CdAg2S2 (P-3m1)

This crystal was derived from BaAg2S2 (P-3m1) by replacing Ba by Cd.

GPAW relaxed the cell in PBEsol, with GPAW's PBE PAW data sets, plane waves to 550 eV, Gaussian smearing of 0.1 eV. A copy was also relaxed with the machine-learned potential PET-OMat-S.

Computing times, on virtual CPUs of a shared server
Method | k-points | One run
PBEsol (GPAW) | 10×10×5 | 66 s on 2 CPUs
r2SCAN (VASP) | 10×10×5 | not given
PET-OMat-S | n/a | under 1 s on 1 CPU
One run is the wall time to compute the 5-atom cell from scratch, at fixed geometry with those k-points, plus any analysis of its bands, orbitals and charges, which differs between methods.

A machine-learned potential finds that this structure, once disturbed, distorts and gains at least 42 meV per atom. The density of states is a broadened average over interpolated bands, and can be 20% or more from the value at the Fermi level itself. The orbitals' densities at the program's own Fermi level add up to more than the PBEsol density of states. Two such values in three are over 10% too low, and some by half. The formation energy's elemental references include the S8 molecule.

data_CdAg2S2
_symmetry_space_group_name_H-M 'P-3m1'
_symmetry_Int_Tables_number 164
_cell_length_a 4.034
_cell_length_b 4.034
_cell_length_c 6.784
_cell_angle_alpha 90
_cell_angle_beta 90
_cell_angle_gamma 120
loop_
_atom_site_label
_atom_site_fract_x
_atom_site_fract_y
_atom_site_fract_z
S1 0.3333 0.6667 0.2134
Ag1 0.6667 0.3333 0.3888
Cd1 0 0 0

At 0 K, PBEsol finds no imaginary vibration at the zone centre, though PET-OMat-S finds almost no stiffness against one strain.

Property | PBEsol | PET-OMat-S
Formation energy (eV/atom) | −0.190 | −0.177
Volume per atom (Å³) | 19.12 | 20.41
Bulk modulus (GPa) | 82 | n/a
Density of states at E_F (states/eV per atom) | 0.04 | n/a
Shear modulus (GPa) | 11 | n/a
Highest phonon at Γ (cm⁻¹) | 252 | 230

It has no band gap in PBEsol, and the states at the Fermi level are mainly S p and Ag d. Local-orbital vdW-DF-C09 in the program SIESTA disagrees on the formation energy, giving −0.363 eV/atom.